Relaxed structures: Ga5AlAs6

In Ga5AlAs6, one Ga atom in 10 (site 4 of 5) was replaced by Si, Sn or Hg. All runs used one cell of 24 atoms, in which the atoms and the lattice relaxed.

Si substituting for Ga (site 4 of 5) in Ga5AlAs6 (Pm), 1 in 10, relaxed in r2SCAN (VASP):
24
Lattice="6.9588 -4.0252 0.0033 -6.9588 -4.0252 -0.0033 -0.0047 4.0252 -9.8165" pbc="T T T"
As -0.01 -4.025 -7.37
As 0.031 0 -7.354
As -3.497 -2.038 -7.342
As 3.462 -1.987 -7.338
Si 2.323 0 -6.565
Ga 2.289 -4.025 -6.535
Ga -1.148 -2.029 -6.524
Ga 5.81 -1.996 -6.521
As 2.325 0 -4.155
As 2.322 -4.025 -4.086
As -1.17 -2.013 -4.073
As 5.789 -2.012 -4.069
Ga 1.155 -6.031 -3.289
Al -2.314 -4.025 -3.269
Al 4.639 -4.025 -3.266
Ga 1.155 -2.02 -3.289
As 1.163 -6.046 -0.828
As -2.331 -4.025 -0.794
As 4.639 -4.025 -0.814
As 1.163 -2.004 -0.828
Ga 3.471 -6.023 0.002
Ga 0.014 -4.025 -0.021
Ga 3.471 -2.027 0.002
Ga 0 0 -0.007

Si substituting for Ga (site 4 of 5) in Ga5AlAs6 (Pm), 1 in 10, relaxed in PBEsol (GPAW):
24
Lattice="6.9814 -4.038 0.003 -6.9814 -4.038 -0.003 -0.0042 4.038 -9.851" pbc="T T T"
Ga 3.477 -2.003 -9.848
Ga 3.477 2.003 -9.848
As -0.007 -4.038 -7.398
As -3.51 -2.049 -7.366
As 3.472 -1.989 -7.363
As 0.034 0 -7.38
Ga 2.3 -4.038 -6.553
Si 2.329 0 -6.588
Ga -1.151 -2.038 -6.544
Ga 5.831 -2 -6.541
As 2.335 0 -4.175
As 2.333 -4.038 -4.097
As -1.178 -2.02 -4.083
As 5.803 -2.018 -4.08
Al -2.325 -4.038 -3.274
Al 4.653 -4.038 -3.275
Ga -5.822 -2.015 -3.309
Ga 1.159 -2.023 -3.306
As 1.168 -6.067 -0.836
As -2.339 -4.038 -0.794
As 4.654 -4.038 -0.819
As 1.168 -2.009 -0.836
Ga 0.018 -4.038 -0.026
Ga 0.001 0 -0.01

Sn substituting for Ga (site 4 of 5) in Ga5AlAs6 (Pm), 1 in 10, relaxed in r2SCAN (VASP):
24
Lattice="7.0198 -4.058 -0.001 -7.0198 -4.058 0.001 0.0014 4.058 -9.92" pbc="T T T"
As 3.579 -2.149 -7.501
As -3.441 -1.909 -7.5
As -0.131 0 -7.488
As 0.001 -4.058 -7.45
Ga 2.315 -4.058 -6.59
Ga -1.153 -2.049 -6.591
Ga 5.867 -2.009 -6.592
Sn 2.346 0 -6.626
As 2.346 -4.058 -4.118
As -1.175 -2.025 -4.123
As 5.845 -2.033 -4.124
As 2.335 0 -3.98
Ga 1.15 -6.056 -3.268
Al -2.309 -4.058 -3.309
Ga 1.15 -2.06 -3.268
Al -2.335 0 -3.303
As -2.332 -4.058 -0.866
As 1.163 -6.083 -0.802
As 4.686 -4.058 -0.832
As 1.163 -2.033 -0.802
Ga -3.5 -2.04 -0.056
Ga 3.519 -2.018 -0.057
Ga -0.016 -4.058 -0.028
Ga -0.001 0 -0.006

Sn substituting for Ga (site 4 of 5) in Ga5AlAs6 (Pm), 1 in 10, relaxed in PBEsol (GPAW):
24
Lattice="7.0392 -4.0703 -0.0019 -7.0392 -4.0703 0.0019 0.0027 4.0703 -9.9445" pbc="T T T"
As 0.002 -4.07 -7.468
As 3.587 -2.15 -7.515
As -3.452 -1.92 -7.513
As -0.127 0 -7.505
Ga 2.32 -4.07 -6.601
Ga -1.153 -2.06 -6.6
Ga 5.886 -2.011 -6.602
Sn 2.352 0 -6.65
As 2.357 -4.07 -4.125
As -1.18 -2.03 -4.126
As 5.859 -2.041 -4.128
As 2.345 0 -4.009
Ga 1.157 -6.076 -3.284
Al -2.316 -4.07 -3.319
Al 4.697 -4.07 -3.309
Ga 1.157 -2.065 -3.284
As -2.341 -4.07 -0.867
As 1.167 -6.105 -0.809
As 4.697 -4.07 -0.835
As 1.167 -2.035 -0.809
Ga -3.512 -2.044 -0.053
Ga 3.527 -2.026 -0.055
Ga -0.012 -4.07 -0.034
Ga -0.002 0 -0.007

Hg substituting for Ga (site 4 of 5) in Ga5AlAs6 (Pm), 1 in 10, relaxed in r2SCAN (VASP):
24
Lattice="6.9635 -4.0219 -0.0108 -6.9635 -4.0219 0.0108 0.0153 4.0219 -9.9174" pbc="T T T"
Ga -0.004 0 -9.892
As 3.539 -2.089 -7.514
As -3.424 -1.933 -7.503
As -0.075 0 -7.474
As 0.01 -4.022 -7.448
Ga -1.149 -2.009 -6.611
Ga -4.628 0 -6.607
Ga -1.149 2.009 -6.611
Hg 2.351 0 -6.54
As 5.804 -2.013 -4.156
As 2.322 -4.022 -4.141
As -1.159 -2.009 -4.145
As 2.308 0 -3.975
Ga 1.151 -6.019 -3.267
Al -2.308 -4.022 -3.322
Ga 1.151 -2.025 -3.267
Al -2.316 0 -3.315
As -2.296 -4.022 -0.884
As 4.644 -4.022 -0.852
As 1.153 -6.017 -0.802
As 1.153 -2.027 -0.802
Ga -3.463 -6.009 -0.023
Ga -3.463 -2.035 -0.023
Ga -0.001 0 0

Hg substituting for Ga (site 4 of 5) in Ga5AlAs6 (Pm), 1 in 10, relaxed in PBEsol (GPAW):
24
Lattice="6.984 -4.0347 -0.0103 -6.984 -4.0347 0.0103 0.0146 4.0347 -9.9466" pbc="T T T"
Ga -0.006 0 -9.917
As 0.01 -4.035 -7.469
As 3.542 -2.083 -7.532
As -3.442 -1.952 -7.522
As -0.058 0 -7.486
Ga -1.154 -2.014 -6.63
Ga -4.639 0 -6.63
Hg 2.361 0 -6.559
Ga -1.154 2.014 -6.63
As 2.331 -4.035 -4.155
As -1.166 -2.015 -4.155
As 5.818 -2.02 -4.166
As 2.316 0 -3.999
Ga 1.154 -6.038 -3.278
Al -2.316 -4.035 -3.333
Ga 1.154 -2.032 -3.278
Al -2.324 0 -3.324
As -2.303 -4.035 -0.888
As 4.657 -4.035 -0.857
As 1.156 -6.036 -0.805
As 1.156 -2.034 -0.805
Ga -3.473 -6.029 -0.024
Ga -3.473 -2.04 -0.024
Ga -0.001 0 0
